Computed properties of La3Pb7 (Cmmm)

This crystal was derived from La3Ge7 (Cmmm; itself made from La3Sn7 by substitution) by replacing Ge by Pb.

We optimised the atoms and lattice with plane-wave PBEsol in our DFT code, keeping the symmetry. For comparison we relaxed it with the machine-learned potential PET-MAD-S 1.6.

Computing times, on virtual CPUs of a shared Intel Xeon (Granite Rapids) server
Method | k-points | One run
PBEsol (our DFT code) | 7×7×7 | 2.3 min on 2 CPUs
r2SCAN+rVV10 (VASP) | 7×7×7 | not given
PET-MAD-S 1.6 | n/a | under 1 s on 1 CPU
One run is the wall time to compute the 10-atom cell from scratch, at fixed geometry with those k-points, plus any analysis of its bands, orbitals and charges, which differs between methods.

The density of states is a broadened average over interpolated bands, and can be 20% or more from the value at the Fermi level itself.

{"space_group": "Cmmm (No. 65)", "abc_angstrom": [4.759, 25.81, 4.805], "angles": [90, 90, 90], "sites": [["Pb", "4j", 0, 0.2933, 0.5], ["Pb", "4i", 0, 0.4043, 0], ["Pb", "4j", 0, 0.0968, 0.5], ["Pb", "2c", 0, 0.5, 0.5], ["La", "4i", 0, 0.1871, 0], ["La", "2a", 0, 0, 0]]}

Property | Method and value
Formation energy (eV/atom) | PBEsol gives −0.544, PET-MAD-S 1.6 gives −0.631
Volume per atom (Å³) | PBEsol gives 29.51, PET-MAD-S 1.6 gives 30.95
Bulk modulus (GPa) | PET-MAD-S 1.6 gives 38
Density of states at E_F (states/eV per atom) | PBEsol gives 0.57

It has no band gap in PBEsol, and the states at the Fermi level are mainly Pb p and La d.

At 0 K, PET-MAD-S 1.6 finds no imaginary vibration in a supercell of 40 atoms.